Crystal record: Ba6Mn2N6O (R-3)

Ba6Mn2N6O was modelled from Ba6Re2N6O (R-3) by replacing Re by Mn.

Method
Structure relaxed by PBEsol in our DFT code. Relaxed separately: the hybrid HSE06 (our DFT code) and the machine-learned potential PET-OMat-S.

Computing times, on virtual CPUs of a shared AMD EPYC server
Method | k-points | One run
PBEsol (our DFT code) | 5×5×5 | 2.1 min on 1 CPU
r2SCAN (our DFT code) | 5×5×5 | 1.9 min on 1 CPU
MS-PBEl (VASP) | 5×5×5 | not given
HSE06 (our DFT code) | 5×5×5 | 1.8 min on 16 CPUs
HSE06 (VASP) | 3×3×3 | not given
PET-OMat-S | n/a | under 1 s on 1 CPU
PBEsol+DMFT (w2dynamics) | 6×6×6 | not given
One run is the wall time to compute the 15-atom cell from scratch, at fixed geometry with those k-points, plus any analysis of its bands, orbitals and charges, which differs between methods. DMFT's k-points and times are for primitive cells, which can have fewer atoms, and one run covers its bands and all the iterations of its loop.

The formation energy's elemental references include antiferromagnetic fcc Mn. HSE06 tends to make a metal's bands too wide and its moments too large, so a GGA is often nearer to measurement. Bulk Ba6Mn2N6O was computed with parallel spins. At its relaxed geometry under PBEsol, one antiparallel start ends about 25 meV per magnetic atom higher, and no other order was tried.

Structure
The crystal is trigonal (R-3). Its primitive cell in fractional coordinates:
a, b, c = 7.222, 7.222, 7.222 Å; α, β, γ = 66.15°, 66.15°, 66.15°
N 0.2539 0.4583 0.0327
N 0.7461 0.5417 0.9673
N 0.0327 0.2539 0.4583
N 0.9673 0.7461 0.5417
N 0.4583 0.0327 0.2539
N 0.5417 0.9673 0.7461
O 0 0 0
Ba 0.7636 0.1556 0.3271
Ba 0.2364 0.8444 0.6729
Ba 0.3271 0.7636 0.1556
Ba 0.6729 0.2364 0.8444
Ba 0.1556 0.3271 0.7636
Ba 0.8444 0.6729 0.2364
Mn 0.2502 0.2502 0.2502
Mn 0.7498 0.7498 0.7498

Stability
At 0 K, PBEsol finds no imaginary vibration at the zone centre, though r2SCAN in our DFT code finds it unstable, with imaginary vibration at the zone centre (down to 243i cm⁻¹).

Properties
Property | Method and value
Formation energy (eV/atom) | PBEsol gives −1.043, HSE06 gives −0.730
Spin moment per atom (μB) | PBEsol gives 0.13, HSE06 gives 0.13
Volume per atom (Å³) | PBEsol gives 20.12, HSE06 gives 20.82, PET-OMat-S gives 21.61
Bulk modulus (GPa) | PBEsol gives 59, PET-OMat-S gives 49

It has no band gap in PBEsol, and the states at the Fermi level are mainly Mn d and N p. It has none in HSE06 either. Dynamical mean-field theory (PBEsol+DMFT in w2dynamics; U = 6.8 eV and J = 0.76 eV on Mn d; a static U of 6 eV on N p and 8 eV on O p) describes the paramagnet at 600 K. Such results depend on U and J, and some true Mott insulators stay metals. The paramagnet is a metal whose quasiparticles are damped, so its mass enhancement is rough. It has a mass enhancement of 1.7 and unscreened d moments of up to 0.8 μB.